Relaxed structures: Ga2AlBN4

In Ga2AlBN4, every Al atom was replaced by Sc, Y or In. Each began in the structure of Ga2AlBN4, and the atoms and the lattice relaxed within its symmetry.

Ga2AlBN4 (P3m1), unstable to distortion according to a learned potential, relaxed in rev-vdW-DF2 (VASP):
{"group": "P3m1", "cell": {"a": 2.96, "c": 9.758}, "sites": [["Al", "1a", 0, 0, 0.4729], ["B", "1b", "1/3", "2/3", 0.7039], ["Ga", "1a", 0, 0, 0.9398], ["Ga", "1b", "1/3", "2/3", 0.2192], ["N", "1b", "1/3", "2/3", 0.0275], ["N", "1b", "1/3", "2/3", 0.5535], ["N", "1c", "2/3", "1/3", 0.3169], ["N", "1c", "2/3", "1/3", 0.7664]]}

Ga2AlBN4 (P3m1), unstable to distortion according to a learned potential, relaxed in r2SCAN+rVV10 (VASP):
{"group": "P3m1", "cell": {"a": 2.944, "c": 9.694}, "sites": [["Al", "1a", 0, 0, 0.4722], ["B", "1b", "1/3", "2/3", 0.7038], ["Ga", "1a", 0, 0, 0.9394], ["Ga", "1b", "1/3", "2/3", 0.2191], ["N", "1b", "1/3", "2/3", 0.0277], ["N", "1b", "1/3", "2/3", 0.5531], ["N", "1c", "2/3", "1/3", 0.3168], ["N", "1c", "2/3", "1/3", 0.7678]]}

Ga2ScBN4 (P3m1), unstable to distortion according to a learned potential, relaxed in rev-vdW-DF2 (VASP):
{"group": "P3m1", "cell": {"a": 3.045, "c": 10.0}, "sites": [["B", "1b", "1/3", "2/3", 0.7126], ["Ga", "1a", 0, 0, 0.9414], ["Ga", "1b", "1/3", "2/3", 0.2115], ["N", "1b", "1/3", "2/3", 0.0244], ["N", "1b", "1/3", "2/3", 0.5676], ["N", "1c", "2/3", "1/3", 0.303], ["N", "1c", "2/3", "1/3", 0.7761], ["Sc", "1a", 0, 0, 0.4634]]}

Ga2ScBN4 (P3m1), unstable to distortion according to a learned potential, relaxed in r2SCAN+rVV10 (VASP):
{"group": "P3m1", "cell": {"a": 3.035, "c": 9.953}, "sites": [["B", "1b", "1/3", "2/3", 0.7131], ["Ga", "1a", 0, 0, 0.9411], ["Ga", "1b", "1/3", "2/3", 0.2107], ["N", "1b", "1/3", "2/3", 0.0241], ["N", "1b", "1/3", "2/3", 0.5681], ["N", "1c", "2/3", "1/3", 0.3019], ["N", "1c", "2/3", "1/3", 0.7777], ["Sc", "1a", 0, 0, 0.4633]]}

Ga2YBN4 (P3m1), unstable to distortion according to a learned potential, relaxed in rev-vdW-DF2 (VASP):
{"group": "P3m1", "cell": {"a": 3.136, "c": 10.233}, "sites": [["B", "1b", "1/3", "2/3", 0.7191], ["Ga", "1a", 0, 0, 0.9421], ["Ga", "1b", "1/3", "2/3", 0.2036], ["N", "1b", "1/3", "2/3", 0.0203], ["N", "1b", "1/3", "2/3", 0.5788], ["N", "1c", "2/3", "1/3", 0.2906], ["N", "1c", "2/3", "1/3", 0.7831], ["Y", "1a", 0, 0, 0.4626]]}

Ga2YBN4 (P3m1), unstable to distortion according to a learned potential, relaxed in r2SCAN+rVV10 (VASP):
{"group": "P3m1", "cell": {"a": 3.123, "c": 10.188}, "sites": [["B", "1b", "1/3", "2/3", 0.7197], ["Ga", "1a", 0, 0, 0.9417], ["Ga", "1b", "1/3", "2/3", 0.2028], ["N", "1b", "1/3", "2/3", 0.02], ["N", "1b", "1/3", "2/3", 0.5793], ["N", "1c", "2/3", "1/3", 0.2893], ["N", "1c", "2/3", "1/3", 0.7845], ["Y", "1a", 0, 0, 0.4626]]}

Ga2InBN4 (P3m1), unstable to distortion according to a learned potential, relaxed in rev-vdW-DF2 (VASP):
{"group": "P3m1", "cell": {"a": 3.099, "c": 10.113}, "sites": [["B", "1b", "1/3", "2/3", 0.7157], ["Ga", "1a", 0, 0, 0.9422], ["Ga", "1b", "1/3", "2/3", 0.2076], ["In", "1a", 0, 0, 0.4695], ["N", "1b", "1/3", "2/3", 0.0213], ["N", "1b", "1/3", "2/3", 0.5734], ["N", "1c", "2/3", "1/3", 0.2941], ["N", "1c", "2/3", "1/3", 0.7761]]}

Ga2InBN4 (P3m1), unstable to distortion according to a learned potential, relaxed in r2SCAN+rVV10 (VASP):
{"group": "P3m1", "cell": {"a": 3.082, "c": 10.038}, "sites": [["B", "1b", "1/3", "2/3", 0.7155], ["Ga", "1a", 0, 0, 0.9414], ["Ga", "1b", "1/3", "2/3", 0.2074], ["In", "1a", 0, 0, 0.4687], ["N", "1b", "1/3", "2/3", 0.0214], ["N", "1b", "1/3", "2/3", 0.573], ["N", "1c", "2/3", "1/3", 0.2948], ["N", "1c", "2/3", "1/3", 0.7778]]}

Ga2ScBN4 (P3m1), held on the lattice of Ga2AlBN4, relaxed in rev-vdW-DF2 (VASP):
{"group": "P3m1", "cell": {"a": 2.96, "c": 9.758}, "sites": [["B", "1b", "1/3", "2/3", 0.7151], ["Ga", "1a", 0, 0, 0.9384], ["Ga", "1b", "1/3", "2/3", 0.2105], ["N", "1b", "1/3", "2/3", 0.0239], ["N", "1b", "1/3", "2/3", 0.569], ["N", "1c", "2/3", "1/3", 0.3041], ["N", "1c", "2/3", "1/3", 0.7779], ["Sc", "1a", 0, 0, 0.4612]]}

Ga2ScBN4 (P3m1), held on the lattice of Ga2AlBN4, relaxed in r2SCAN+rVV10 (VASP):
{"group": "P3m1", "cell": {"a": 2.944, "c": 9.694}, "sites": [["B", "1b", "1/3", "2/3", 0.7156], ["Ga", "1a", 0, 0, 0.9379], ["Ga", "1b", "1/3", "2/3", 0.21], ["N", "1b", "1/3", "2/3", 0.0237], ["N", "1b", "1/3", "2/3", 0.5694], ["N", "1c", "2/3", "1/3", 0.3032], ["N", "1c", "2/3", "1/3", 0.7792], ["Sc", "1a", 0, 0, 0.461]]}
